Relaxed structures: MnFeNiGa

In MnFeNiGa, one Ga atom in 8 was replaced by Al, Cd or Hg. All runs used one cell of 32 atoms, in which the atoms and the lattice relaxed.

MnFeNiGa (F-43m), spin-polarized, relaxed in r2SCAN:
{"group": "F-43m", "cell": {"a": 5.717}, "sites": [["Fe", "4d", 0.25, 0.25, 0.75], ["Ga", "4b", 0, 0, 0.5], ["Mn", "4a", 0, 0, 0], ["Ni", "4c", 0.25, 0.25, 0.25]]}

MnFeNiGa (F-43m), spin-polarized, relaxed in r2SCAN+rVV10:
{"group": "F-43m", "cell": {"a": 5.697}, "sites": [["Fe", "4d", 0.25, 0.25, 0.75], ["Ga", "4b", 0, 0, 0.5], ["Mn", "4a", 0, 0, 0], ["Ni", "4c", 0.25, 0.25, 0.25]]}

Al substituting for Ga in MnFeNiGa (F-43m), 1 in 8, spin-polarized, relaxed in r2SCAN:
{"group": "F-43m", "cell": {"a": 11.432}, "sites": [["Al", "4d", 0.25, 0.25, 0.75], ["Fe", "16e", 0.1248, 0.1248, 0.1248], ["Fe", "16e", 0.1254, 0.1254, 0.6254], ["Ga", "4c", 0.25, 0.25, 0.25], ["Ga", "24f", 0, 0, 0.2497], ["Mn", "4a", 0, 0, 0], ["Mn", "4b", 0, 0, 0.5], ["Mn", "24g", 0.0005, 0.25, 0.75], ["Ni", "16e", 0.125, 0.125, 0.375], ["Ni", "16e", 0.1254, 0.1254, 0.8746]]}

Al substituting for Ga in MnFeNiGa (F-43m), 1 in 8, spin-polarized, relaxed in PBEsol:
{"group": "F-43m", "cell": {"a": 11.33}, "sites": [["Al", "4d", 0.25, 0.25, 0.75], ["Fe", "16e", 0.1249, 0.1249, 0.1249], ["Fe", "16e", 0.1253, 0.1253, 0.6253], ["Ga", "4c", 0.25, 0.25, 0.25], ["Ga", "24f", 0, 0, 0.25], ["Mn", "4a", 0, 0, 0], ["Mn", "4b", 0, 0, 0.5], ["Mn", "24g", 0.0004, 0.25, 0.75], ["Ni", "16e", 0.125, 0.125, 0.375], ["Ni", "16e", 0.1252, 0.1252, 0.8748]]}

Al substituting for Ga in MnFeNiGa (F-43m), 1 in 8, spin-polarized, relaxed in r2SCAN+rVV10:
{"group": "F-43m", "cell": {"a": 11.393}, "sites": [["Al", "4d", 0.25, 0.25, 0.75], ["Fe", "16e", 0.1248, 0.1248, 0.1248], ["Fe", "16e", 0.1253, 0.1253, 0.6253], ["Ga", "4c", 0.25, 0.25, 0.25], ["Ga", "24f", 0, 0, 0.2497], ["Mn", "4a", 0, 0, 0], ["Mn", "4b", 0, 0, 0.5], ["Mn", "24g", 0.0004, 0.25, 0.75], ["Ni", "16e", 0.125, 0.125, 0.375], ["Ni", "16e", 0.1253, 0.1253, 0.8747]]}

Cd substituting for Ga in MnFeNiGa (F-43m), 1 in 8, spin-polarized, relaxed in PBEsol:
{"group": "F-43m", "cell": {"a": 11.384}, "sites": [["Cd", "4d", 0.25, 0.25, 0.75], ["Fe", "16e", 0.1201, 0.1201, 0.6201], ["Fe", "16e", 0.1248, 0.1248, 0.1248], ["Ga", "4c", 0.25, 0.25, 0.25], ["Ga", "24f", 0, 0, 0.2499], ["Mn", "4a", 0, 0, 0], ["Mn", "4b", 0, 0, 0.5], ["Mn", "24g", 0.0002, 0.25, 0.25], ["Ni", "16e", 0.1212, 0.1212, 0.8788], ["Ni", "16e", 0.1253, 0.1253, 0.3747]]}

Hg substituting for Ga in MnFeNiGa (F-43m), 1 in 8, spin-polarized, relaxed in PBEsol:
{"group": "F-43m", "cell": {"a": 11.394}, "sites": [["Fe", "16e", 0.1196, 0.1196, 0.6196], ["Fe", "16e", 0.1248, 0.1248, 0.1248], ["Ga", "4c", 0.25, 0.25, 0.25], ["Ga", "24f", 0, 0, 0.25], ["Hg", "4d", 0.25, 0.25, 0.75], ["Mn", "4a", 0, 0, 0], ["Mn", "4b", 0, 0, 0.5], ["Mn", "24g", 0.0004, 0.25, 0.25], ["Ni", "16e", 0.1204, 0.1204, 0.8796], ["Ni", "16e", 0.1254, 0.1254, 0.3746]]}
